Computed properties of Ti2NbN3 (Cmmm)

Ti2NbN3 was modelled from Ti2MoN3 (I4/mmm; itself made from TiN by substitution) by replacing Mo by Nb, then rearranging the Ti and Nb atoms into a pattern of space group Cmmm.

How was it computed?
The geometry is from PBEsol (VASP, 520 eV cutoff) under symmetry constraints. Values from the machine-learned potential MACE-MPA-0 follow a separate relaxation.

Computing times, on virtual CPUs of a shared server
Method | k-points | One run
PBEsol (VASP) | 8×8×8 | 2.9 min on 4 CPUs
r2SCAN (VASP) | 8×8×8 | 4.1 min on 8 CPUs
MACE-MPA-0 | n/a | under 1 s on 1 CPU
One run is the wall time to compute the 12-atom cell from scratch, at fixed geometry with those k-points, plus any analysis of its bands, orbitals and charges, which differs between methods.

The density of states is a broadened average over interpolated bands, and can be 20% or more from the value at the Fermi level itself. The k-mesh alone can make changes of about 3% in the density of states, so its trend here is hardly resolved.

Where are the atoms?
The crystal is orthorhombic, Cmmm (No. 65), with a = 4.277 Å, b = 12.797 Å, c = 4.272 Å. Its sites are N 4i (0, 0.3322, 0), 4j (0, 0.1619, 1/2), 2a (0, 0, 0), 2c (0, 1/2, 1/2); Ti 2d (0, 0, 1/2), 2b (0, 1/2, 0), 4i (0, 0.1633, 0); Nb 4j (0, 0.3317, 1/2).

What does the calculation predict?
Property | Method and value
Formation energy (eV/atom) | PBEsol gives −1.709, MACE-MPA-0 gives −1.502
Volume per atom (Å³) | PBEsol gives 9.74, MACE-MPA-0 gives 10.02
Bulk modulus (GPa) | MACE-MPA-0 gives 266
Density of states within 0.4 eV of E_F (states/eV per atom) | PBEsol gives 0.41

It has no band gap in PBEsol, and the states at the Fermi level are mainly Ti d and Nb d.

What is known of its stability?
At 0 K, MACE-MPA-0 finds no imaginary vibration in a supercell of 48 atoms. In PBEsol another ordering, of space group Cmcm, lies 3 meV/atom lower.